Crystal record: Sc2BiO (P4/nmm)

The starting structure is a calculated one from the Alexandria database (agm005788136).

Method
We optimised the atoms and lattice with plane-wave r2SCAN in our DFT code, keeping the symmetry. We then ran the hybrid HSE06 (our DFT code) on the result. For comparison we relaxed it with PBEsol (our DFT code) and the machine-learned potential SevenNet-l3i5.

Computing times, on virtual CPUs of a shared AMD EPYC server
Method | k-points | One run
r2SCAN (our DFT code) | 8×8×4 | 39 s on 1 CPU
r2SCAN (VASP) | 8×8×4 | not given
PBEsol (our DFT code) | 8×8×4 | 30 s on 1 CPU
r2SCAN+rVV10 (our DFT code) | 8×8×4 | 32 s on 1 CPU
mBEEF (VASP) | 8×8×4 | not given
HSE06 (our DFT code) | 8×8×4 | 53 s on 6 CPUs
HSEsol (our DFT code) | 8×8×4 | 50 s on 6 CPUs
SevenNet-l3i5 | n/a | under 1 s on 1 CPU
One run is the wall time to compute the 8-atom cell from scratch, at fixed geometry with those k-points, plus any analysis of its bands, orbitals and charges, which differs between methods.

HSE06 tends to make a metal's bands too wide and its moments too large, so a GGA is often nearer to measurement. The density of states is a broadened average over interpolated bands, and can be 20% or more from the value at the Fermi level itself.

Structure
{"space_group": "P4/nmm (No. 129, origin choice 1)", "abc_angstrom": [4.223, 4.223, 8.411], "angles": [90, 90, 90], "sites": [["O", "2c", 0.5, 0, 0.0672], ["Sc", "2a", 0, 0, 0], ["Sc", "2c", 0.5, 0, 0.3256], ["Bi", "2c", 0, 0.5, 0.3133]]}

Properties
Property | Method and value
Formation energy (eV/atom) | r2SCAN gives −2.022, PBEsol gives −1.923, SevenNet-l3i5 gives −1.814
Volume per atom (Å³) | r2SCAN gives 18.75, PBEsol gives 18.25, SevenNet-l3i5 gives 18.92
Bulk modulus (GPa) | PBEsol gives 96
Density of states at E_F (states/eV per atom) | r2SCAN gives 0.44, HSE06 gives 0.35, PBEsol gives 0.44
Shear modulus (GPa) | PBEsol gives 36
Highest phonon at Γ (cm⁻¹) | PBEsol gives 428, SevenNet-l3i5 gives 408

It has no band gap in r2SCAN, and the states at the Fermi level are mainly Sc d. It has none in HSE06 or HSEsol either.

Stability
At 0 K, PBEsol finds no imaginary vibration at the zone centre, though SevenNet-l3i5 finds almost no stiffness against one strain.